Trigonal CaZn3V2O8 from first principles

This crystal was derived from Mg2VO4 (I41/amd) by replacing Mg by Ca, then replacing 75% of the Ca by Zn in an ordered pattern.

We optimised the atoms and lattice with plane-wave r2SCAN, keeping the symmetry. For comparison we relaxed it with PBEsol and the machine-learned potential PET-OMat-S.

Computing times, on virtual CPUs of a shared Intel Xeon server
Method | k-points | One run
r2SCAN | 6×6×6 | 2.7 min on 1 CPU
PBEsol | 6×6×6 | 2.1 min on 1 CPU
PET-OMat-S | n/a | under 1 s on 1 CPU
PBEsol+DMFT (w2dynamics) | 6×6×6 | not given
One run is the wall time to compute the 14-atom cell from scratch, at fixed geometry with those k-points, plus any analysis of its bands, orbitals and charges, which differs between methods. DMFT's k-points and times are for primitive cells, which can have fewer atoms, and one run covers its bands and all the iterations of its loop.

r2SCAN often misses the gap of magnetic compounds like this one. Bulk CaZn3V2O8 was computed with parallel spins. At its relaxed geometry under PBEsol, the lower of two antiparallel starts ends about 35 meV per magnetic atom higher, and no other order was tried.

Property | r2SCAN | PBEsol | PET-OMat-S
Formation energy (eV/atom) | −2.197 | −2.005 | n/a
Spin moment per atom (μB) | 0.14 | 0.14 | n/a
Volume per atom (Å³) | 11.15 | 11.08 | 11.69
Bulk modulus (GPa) | n/a | 157 | 147

It has no band gap in r2SCAN. The hybrid HSE06 in a DFT program has no result, as its electronic state failed the program's own checks. Dynamical mean-field theory (PBEsol+DMFT in w2dynamics; U = 5.8 eV and J = 0.64 eV on V d; a static U of 8 eV on O p) describes the paramagnet at 600 K. Such results depend on U and J, and a gap is typically 0.6 eV off. The paramagnet is an insulator, whose states are 77% V d just below the gap and 81% just above. It has a gap of about 0.4 eV and unscreened d moments of up to 1.0 μB.

At 0 K, r2SCAN finds it unstable, with imaginary vibration at the zone centre (down to 1032i cm⁻¹), though PBEsol finds no imaginary vibration at the zone centre. Its r2SCAN energy of mixing from Ca2VO4 and Zn2VO4 in the Fd-3m structure is +22 meV/atom.

data_CaZn3V2O8
_symmetry_space_group_name_H-M 'R-3m'
_symmetry_Int_Tables_number 166
_cell_length_a 6.027
_cell_length_b 6.027
_cell_length_c 14.884
_cell_angle_alpha 90
_cell_angle_beta 90
_cell_angle_gamma 120
loop_
_atom_site_label
_atom_site_fract_x
_atom_site_fract_y
_atom_site_fract_z
O1 0 0 0.2451
O2 0.1607 0.3214 0.0771
Zn1 0 0.5 0
Ca1 0 0 0.5
V1 0 0 0.1219